Computed properties of MgCu3 (Cmmm)

This crystal was modelled from MgAg3 (Cmmm; itself made from Ag by substitution) by replacing Ag by Cu.

VASP relaxed the cell in PBE, with PBE PAW potentials (Mg, Cu), a 500 eV cutoff, Gaussian smearing of 0.1 eV.

Computing times, on virtual CPUs of a shared server
Method | k-points | Work | Runs | Total CPU time
PBE (VASP) | 7×7×11 | 5 cells of 4 atoms, relaxed, some with phonons | 80 | 2.1 h
LAK (VASP) | 7×7×11 | 5 cells of 4 atoms, fixed geometry | 14 | 69 min
This crystal was computed as one of a series. A total includes any relaxation, mostly from another method's geometry, and further runs for band edges, spin states, other properties or references, whose cells and meshes can differ.

The Fermi velocity is from interpolated bands, which at times puts it 10 to 20% too low. The density of states is a broadened average over interpolated bands, and can be 20% or more from the value at the Fermi level itself.

The crystal is orthorhombic (Cmmm). Its primitive cell in POSCAR format:
MgCu3
1.0
2.7519 -3.4366 0
2.7519 3.4366 0
0 0 2.8762
Mg Cu
1 3
Direct
0 0 0
0.5 0 0.5
0 0.5 0.5
0.5 0.5 0

Formation energy (eV/atom): PBE gives −0.002
Volume per atom (Å³): PBE gives 13.60
Density of states at E_F (states/eV per atom): PBE gives 0.30
Highest phonon at Γ (cm⁻¹): PBE gives 303
Mean Fermi velocity (10⁵ m/s): PBE gives 9.4

It has no band gap in PBE, and the states at the Fermi level are mainly Cu d and Cu p. The machine-learned potential PET-OMAD-S has no result, as it relaxes the crystal to another structure. The force field EAM has no result, as it relaxes the parent to another structure.

At 0 K, PBE finds almost no stiffness against one strain.